Cubic NbRhCu4 from first principles

The starting structure is a calculated one from the Alexandria database (agm001173960).

Our DFT code relaxed the cell in r2SCAN, with our DFT code's soft PAW datasets, plane waves to 500 eV, Gaussian smearing of 0.1 eV. A copy was also relaxed with PBEsol (our DFT code).

Computing times, on virtual CPUs of a shared AMD EPYC server
Method | k-points | One run
r2SCAN (our DFT code) | 10×10×10 | 56 s on 1 CPU
PBEsol (our DFT code) | 10×10×10 | 33 s on 1 CPU
r2SCAN+SOC (our DFT code) | 10×10×10 | 2.5 min on 1 CPU
r2SCAN-L (VASP) | 10×10×10 | not given
M06-SX (VASP) | 8×8×8 | not given
HSE06 (our DFT code) | 8×8×8 | 82 s on 6 CPUs
One run is the wall time to compute the 6-atom cell from scratch, at fixed geometry with those k-points, plus any analysis of its bands, orbitals and charges, which differs between methods. M06-SX (VASP) takes its exact exchange from every second k-point along each axis.

The plasma energy is the unscreened one, from the bands' slopes on the Fermi surface, which was sampled on a fine grid of its own, and not on the k-mesh. It is not the plasmon's energy, which is shifted by transitions between bands. Among metals that have been measured, Drude fits to optical data mostly come within 10% of such values for simple and noble metals. They are up to about 40% lower for transition metals and their compounds, and lower still for strongly correlated ones. The resistivity is only the part that phonons cause in a perfect, ordered crystal, by the Boltzmann equation with harmonic phonons and no thermal expansion. In tests, half of 74 compounds measured 1.1 to 2 times r2SCAN's value, or 1.2 to 2.1 times PBEsol's, in part from their defects. A quarter measured more, carbides often several times as much, and a few about a third less than was computed.

Property | r2SCAN | PBEsol
Formation energy (eV/atom) | −0.146 | −0.132
Volume per atom (Å³) | 12.66 | 12.49
Resistivity from phonons at 300 K (mean over directions), in μΩ cm | 26.3 | 25.9
Drude plasma energy (mean over directions), in eV | 2.18 | 2.35

It has no band gap in r2SCAN. It has none in M06-SX or HSE06 either.

At 0 K, r2SCAN finds no imaginary vibration in a supercell of 162 atoms.

The crystal is cubic (F-43m). Its primitive cell in JSON:
{"lattice_angstrom": [[0.0, 3.3612, 3.3612], [3.3612, 0.0, 3.3612], [3.3612, 3.3612, 0.0]], "species": ["Cu", "Cu", "Cu", "Cu", "Nb", "Rh"], "fractional": [[0.3754, 0.8738, 0.3754], [0.3754, 0.3754, 0.8738], [0.3754, 0.3754, 0.3754], [0.8738, 0.3754, 0.3754], [0.0, 0.0, 0.0], [0.75, 0.75, 0.75]]}